Relaxed structures: Ni4B3

In Ni4B3, every Ni atom was replaced by Co or Pt. Each began in the structure of Ni4B3, and the atoms and the lattice relaxed within its symmetry.

Co4B3 (C2/c), relaxed in LDA (VASP) (doubtful):
{"group": "C2/c", "cell": {"a": 6.194, "b": 4.811, "c": 7.503, "beta": 100.73}, "sites": [["B", "4e", 0, 0.0741, 0.75], ["B", "8f", 0.2366, 0.0763, 0.9409], ["Co", "8f", 0.0424, 0.2441, 0.4846], ["Co", "8f", 0.2023, 0.4298, 0.7887]]}

Co4B3 (C2/c), relaxed in r2SCAN (VASP):
{"group": "C2/c", "cell": {"a": 6.232, "b": 4.875, "c": 7.57, "beta": 100.36}, "sites": [["B", "4e", 0, 0.0761, 0.75], ["B", "8f", 0.2369, 0.0759, 0.9404], ["Co", "8f", 0.0423, 0.2438, 0.4863], ["Co", "8f", 0.204, 0.4269, 0.7893]]}

Co4B3 (C2/c), relaxed in PBEsol (SIESTA):
{"group": "C2/c", "cell": {"a": 6.266, "b": 4.862, "c": 7.56, "beta": 100.7}, "sites": [["B", "4e", 0, 0.0719, 0.75], ["B", "8f", 0.2371, 0.0757, 0.9416], ["Co", "8f", 0.0418, 0.2438, 0.4827], ["Co", "8f", 0.2018, 0.4285, 0.7881]]}

Pt4B3 (C2/c), unstable to distortion according to a learned potential, relaxed in LDA (VASP) (doubtful):
{"group": "C2/c", "cell": {"a": 6.835, "b": 5.324, "c": 8.979, "beta": 99.46}, "sites": [["B", "4e", 0, 0.2053, 0.75], ["B", "8f", 0.2276, 0.447, 0.4372], ["Pt", "8f", 0.0467, 0.2483, 0.9965], ["Pt", "8f", 0.217, 0.1209, 0.2963]]}

Pt4B3 (C2/c), unstable to distortion according to a learned potential, relaxed in r2SCAN (VASP):
{"group": "C2/c", "cell": {"a": 6.886, "b": 5.385, "c": 9.409, "beta": 100.5}, "sites": [["B", "4e", 0, 0.1242, 0.75], ["B", "8f", 0.24, 0.4276, 0.492], ["Pt", "8f", 0.0531, 0.2474, 0.9742], ["Pt", "8f", 0.2083, 0.2248, 0.2878]]}

Pt4B3 (C2/c), unstable to distortion according to a learned potential, relaxed in PBEsol (SIESTA):
{"group": "C2/c", "cell": {"a": 6.856, "b": 5.344, "c": 9.014, "beta": 99.64}, "sites": [["B", "4e", 0, 0.217, 0.75], ["B", "8f", 0.2245, 0.4481, 0.4318], ["Pt", "8f", 0.0457, 0.2482, 0.9977], ["Pt", "8f", 0.216, 0.1128, 0.2959]]}

Pt4B3 (C2/c), held on the lattice of Ni4B3, relaxed in LDA (VASP):
{"group": "C2/c", "cell": {"a": 6.261, "b": 4.789, "c": 7.71, "beta": 101.91}, "sites": [["B", "4e", 0, 0.0383, 0.75], ["B", "8f", 0.2351, 0.087, 0.9623], ["Pt", "8f", 0.045, 0.2531, 0.4504], ["Pt", "8f", 0.1952, 0.3834, 0.766]]}

Pt4B3 (C2/c), held on the lattice of Ni4B3, relaxed in r2SCAN (VASP):
{"group": "C2/c", "cell": {"a": 6.309, "b": 4.853, "c": 7.791, "beta": 101.83}, "sites": [["B", "4e", 0, 0.0382, 0.75], ["B", "8f", 0.2349, 0.0865, 0.9618], ["Pt", "8f", 0.0452, 0.2533, 0.4509], ["Pt", "8f", 0.1959, 0.383, 0.7667]]}
